VTaO4 (Cmc21)

This crystal was modelled from ScTaO4 (Cmc21; itself made from LaTaO4 by substitution) by replacing Sc by V.

The geometry is from PBE (420 eV cutoff) under symmetry constraints. Single-point runs followed with the hybrid r2SCANh. Values from the machine-learned potential PET-OMat-S follow a separate relaxation.

Computing times, on virtual CPUs of a shared Intel Xeon (Granite Rapids) server
Method | k-points | One run
PBE | 6×6×5 | 1.8 min on 2 CPUs
r2SCAN | 6×6×5 | 4.3 min on 2 CPUs
r2SCANh | 4×4×3 | 4.7 min on 4 CPUs
PET-OMat-S | n/a | under 1 s on 1 CPU
One run is the wall time to compute the 12-atom cell from scratch, at fixed geometry with those k-points, plus any analysis of its bands, orbitals and charges, which differs between methods.

A machine-learned potential finds that this structure, once disturbed, distorts and gains at least 32 meV per atom. The r2SCANh k-mesh misses a band edge, which was reached by a step of 0.14 eV along the PBE bands. In PBE, the conduction edge lies off the points of symmetry and was only roughly located, which at times puts the electron mass 10% or more off. Bulk VTaO4 was computed with parallel spins. At its relaxed geometry under PBE, the lower of two antiparallel starts ends about 20 meV per magnetic atom lower, so the moment, gap and stability given are not the ground state's.

Orthorhombic, Cmc21 (No. 36), with a = 3.573 Å, b = 16.255 Å, c = 5.022 Å
O 4a (0, 0.1052, 0.865), 4a (0, 0.5153, 0.442), 4a (0, 0.2915, 0.447), 4a (0, 0.6775, 0.444)
V 4a (0, 0.2127, 0.148)
Ta 4a (0, 0.4110, 0.222)

Property | Method and value
Band gap (eV) | PBE gives 0.39, r2SCANh gives 2.56
Formation energy (eV/atom) | PBE gives −2.415
Spin moment per atom (μB) | PBE gives 0.33, r2SCANh gives 0.33
Volume per atom (Å³) | PBE gives 12.15, PET-OMat-S gives 12.51
Harmonic-mean electron mass (m_e) | PBE gives 1.537

In PBE the valence edge is mainly V d; the conduction edge is mainly V d.

A sample of this composition has been made, with a cell that fits P42/mnm (quoted by Hiroi, 2015).

At 0 K, PET-OMat-S finds it unstable, with imaginary vibration at the zone centre (down to 68i cm⁻¹).